Relaxed structures: HfC

In HfC, a fraction x of the C atoms was replaced by N. Every composition used one cell of 8 atoms with 4 of these sites, and the atoms and the lattice relaxed.

Hf2CN (P4/mmm), relaxed in optB88-vdW (SIESTA):
{"group": "P4/mmm", "cell": {"a": 3.254, "c": 4.595}, "sites": [["C", "1c", 0.5, 0.5, 0], ["Hf", "1a", 0, 0, 0], ["Hf", "1d", 0.5, 0.5, 0.5], ["N", "1b", 0, 0, 0.5]]}

HfN (Fm-3m), relaxed in optB88-vdW (SIESTA):
{"group": "Fm-3m", "cell": {"a": 4.546}, "sites": [["Hf", "4a", 0, 0, 0], ["N", "4b", 0, 0, 0.5]]}
